Crystal record: YRhAu2 (I4/mmm)

YRhAu2 was modelled from YPtAu2 (I4/mmm) by replacing Pt by Rh.

Structure relaxed by r2SCAN in a DFT program. Relaxed separately: the hybrid HSE06.

Computing times, on virtual CPUs of a shared AMD EPYC server
Method | k-points | One run
r2SCAN | 12×12×12 | 62 s on 1 CPU
r2SCAN+SOC | 12×12×12 | 2.2 min on 1 CPU
HSE06 | 10×10×10 | 40 s on 8 CPUs
One run is the wall time to compute the 4-atom cell from scratch, at fixed geometry with those k-points, plus any analysis of its bands, orbitals and charges, which differs between methods.

The plasma energy is the unscreened one, from the bands' slopes on the Fermi surface, which was sampled on a fine grid of its own, and not on the k-mesh. It is not the plasmon's energy, which is shifted by transitions between bands. Among metals that have been measured, Drude fits to optical data mostly come within 10% of such values for simple and noble metals. They are up to about 40% lower for transition metals and their compounds, and lower still for strongly correlated ones. The mean over directions is a root mean square. Spin-orbit coupling can matter with Au: in tests on metals with 5d elements, it lowered the plasma energy by 5% typically and 17% at most. The product ρλ of resistivity and mean free path follows from the Fermi surface alone, which was sampled on a fine grid of its own, and not on the k-mesh. It assumes one mean free path λ for all electrons, and gives neither ρ nor λ by itself. The smaller it is, the less resistivity a thin film's or wire's surfaces add. As a guide to real films it is rough: among metals that have been measured, fits to resistivity against thickness match it for some, and are larger for most, at times tenfold. The mean over directions is a harmonic one, and can be far from the value in any one direction: here the values in the basal plane and along c differ by a factor of up to 1.6. Spin-orbit coupling can matter with Au: in tests on W and Pt, it raised ρλ by 10 to 25%. HSE06 tends to make a metal's bands too wide and its moments too large, so a GGA is often nearer to measurement.

The crystal is tetragonal (I4/mmm). Its primitive cell in JSON:
{"lattice_angstrom": [[-2.0042, 2.0042, 4.5216], [2.0042, -2.0042, 4.5216], [2.0042, 2.0042, -4.5216]], "species": ["Y", "Rh", "Au", "Au"], "fractional": [[0.0, 0.0, 0.0], [0.5, 0.5, 0.0], [0.75, 0.25, 0.5], [0.25, 0.75, 0.5]]}

Property | r2SCAN | HSE06
Formation energy (eV/atom) | −0.695 | −0.745
Volume per atom (Å³) | 18.16 | 18.10
Drude plasma energy (mean over directions), in eV | 3.68 | n/a
Resistivity times mean free path, ρλ (mean over directions), in 10⁻¹⁶ Ω m² | 22.2 | n/a

It has no band gap in r2SCAN, and the states at the Fermi level are mainly Rh d and Y d. It has none in HSE06 either.

At 0 K, PBEsol in a DFT program finds no imaginary vibration in a supercell of 500 atoms.